In4AlAs2Sb3 (R3m)

This crystal was modelled from In4GaAs2Sb3 (R3m; itself made from InSb by substitution) by replacing Ga by Al.

Method
Structure relaxed by PBEsol in our DFT code. Also run on that structure: LAK (VASP). Relaxed separately: the machine-learned potential PET-OMAD-S.

Computing times, on virtual CPUs of a shared Intel Xeon (Granite Rapids) server
Method | k-points | One run
PBEsol (our DFT code) | 8×8×8 | 3.1 min on 4 CPUs
LAK (VASP) | 8×8×8 | not given
PET-OMAD-S | n/a | under 1 s on 1 CPU
One run is the wall time to compute the 10-atom cell from scratch, at fixed geometry with those k-points, plus any analysis of its bands, orbitals and charges, which differs between methods.

Structure
The crystal is trigonal (R3m). Its primitive cell in extended XYZ format, in Å:
10
Lattice="-4.4368 0 0 2.2184 -3.8424 0 2.2184 1.2808 18.1231" pbc="T T T"
Al 0 0 0.067
As -2.218 -1.281 6.406
As 0 -2.562 9.855
In -2.218 -1.281 3.777
In 0 -2.562 7.211
In 0 0 10.665
In 2.218 -1.281 14.536
Sb 0 0 2.725
Sb 0 0 13.486
Sb 2.218 -1.281 17.355

Al has 4 Sb at 2.66 to 2.69 Å.

Properties
Property | Method and value
Band gap (eV) | PBEsol gives 0.00, LAK gives 0.16
Formation energy (eV/atom) | PBEsol gives −0.113, PET-OMAD-S gives −0.115
Volume per atom (Å³) | PBEsol gives 30.90, PET-OMAD-S gives 30.89
Bulk modulus (GPa) | PET-OMAD-S gives 46

It has no band gap in PBEsol.

Stability
At 0 K, PET-OMAD-S finds no imaginary vibration in a supercell of 40 atoms.